Relaxed structures: LaPt4CuAl2

In LaPt4CuAl2, a fraction x of the Al atoms was replaced by Ga. Every composition used one cell of 16 atoms with 4 of these sites, and the atoms and the lattice relaxed.

LaPt4CuAl2 (C2/m), relaxed in r2SCAN (VASP):
{"group": "C2/m", "cell": {"a": 7.315, "b": 4.241, "c": 9.269, "beta": 105.01}, "sites": [["Al", "4i", 0.2332, 0, 0.6995], ["Cu", "2d", 0, 0.5, 0.5], ["La", "2a", 0, 0, 0], ["Pt", "4i", 0.0945, 0.5, 0.7836], ["Pt", "4i", 0.1339, 0, 0.4007]]}

LaPt4CuAl2 (C2/m), relaxed in PBEsol (Quantum ESPRESSO):
{"group": "C2/m", "cell": {"a": 7.297, "b": 4.224, "c": 9.141, "beta": 105.24}, "sites": [["Al", "4i", 0.234, 0, 0.7022], ["Cu", "2d", 0, 0.5, 0.5], ["La", "2a", 0, 0, 0], ["Pt", "4i", 0.0951, 0.5, 0.7859], ["Pt", "4i", 0.1336, 0, 0.3993]]}

La2Pt8Cu2Al3Ga (Pm), relaxed in PBEsol (Quantum ESPRESSO):
{"group": "Pm", "cell": {"a": 7.303, "b": 4.228, "c": 9.131, "beta": 105.26}, "sites": [["Al", "1a", 0.2332, 0, 0.7021], ["Al", "1b", 0.2675, 0.5, 0.2995], ["Al", "1b", 0.7352, 0.5, 0.7032], ["Cu", "1a", 0.4988, 0, 0.5001], ["Cu", "1b", 0.0019, 0.5, 0.5018], ["Ga", "1a", 0.7617, 0, 0.2882], ["La", "1a", 0.0006, 0, 0.0001], ["La", "1b", 0.4993, 0.5, 0.9998], ["Pt", "1a", 0.1331, 0, 0.3994], ["Pt", "1a", 0.4022, 0, 0.2142], ["Pt", "1a", 0.5952, 0, 0.7863], ["Pt", "1a", 0.8655, 0, 0.5995], ["Pt", "1b", 0.0958, 0.5, 0.7871], ["Pt", "1b", 0.3674, 0.5, 0.602], ["Pt", "1b", 0.6347, 0.5, 0.4014], ["Pt", "1b", 0.9079, 0.5, 0.2154]]}

LaPt4CuAlGa (P2/m), relaxed in PBEsol (Quantum ESPRESSO):
{"group": "P2/m", "cell": {"a": 7.31, "b": 4.231, "c": 9.122, "beta": 105.31}, "sites": [["Al", "2m", 0.2336, 0, 0.7016], ["Cu", "1f", 0, 0.5, 0.5], ["Cu", "1g", 0.5, 0, 0.5], ["Ga", "2n", 0.2626, 0.5, 0.2885], ["La", "1a", 0, 0, 0], ["La", "1e", 0.5, 0.5, 0], ["Pt", "2m", 0.1337, 0, 0.4001], ["Pt", "2m", 0.4072, 0, 0.2142], ["Pt", "2n", 0.0977, 0.5, 0.7863], ["Pt", "2n", 0.366, 0.5, 0.5996]]}

La2Pt8Cu2AlGa3 (Pm), relaxed in PBEsol (Quantum ESPRESSO):
{"group": "Pm", "cell": {"a": 7.312, "b": 4.237, "c": 9.109, "beta": 105.3}, "sites": [["Al", "1b", 0.733, 0.5, 0.7016], ["Cu", "1a", 0.5017, 0, 0.5017], ["Cu", "1b", 0.9989, 0.5, 0.5], ["Ga", "1a", 0.2386, 0, 0.7123], ["Ga", "1a", 0.764, 0, 0.2903], ["Ga", "1b", 0.2622, 0.5, 0.2891], ["La", "1a", 0.9995, 0, 0.9998], ["La", "1b", 0.5005, 0.5, 0.0001], ["Pt", "1a", 0.1351, 0, 0.4027], ["Pt", "1a", 0.4051, 0, 0.2149], ["Pt", "1a", 0.5984, 0, 0.7874], ["Pt", "1a", 0.867, 0, 0.6009], ["Pt", "1b", 0.0929, 0.5, 0.7861], ["Pt", "1b", 0.3656, 0.5, 0.5988], ["Pt", "1b", 0.6333, 0.5, 0.4005], ["Pt", "1b", 0.9042, 0.5, 0.214]]}

LaPt4CuGa2 (C2/m), relaxed in PBEsol (Quantum ESPRESSO):
{"group": "C2/m", "cell": {"a": 7.316, "b": 4.243, "c": 9.098, "beta": 105.32}, "sites": [["Cu", "2d", 0, 0.5, 0.5], ["Ga", "4i", 0.2371, 0, 0.7106], ["La", "2a", 0, 0, 0], ["Pt", "4i", 0.0957, 0.5, 0.7863], ["Pt", "4i", 0.1341, 0, 0.4014]]}
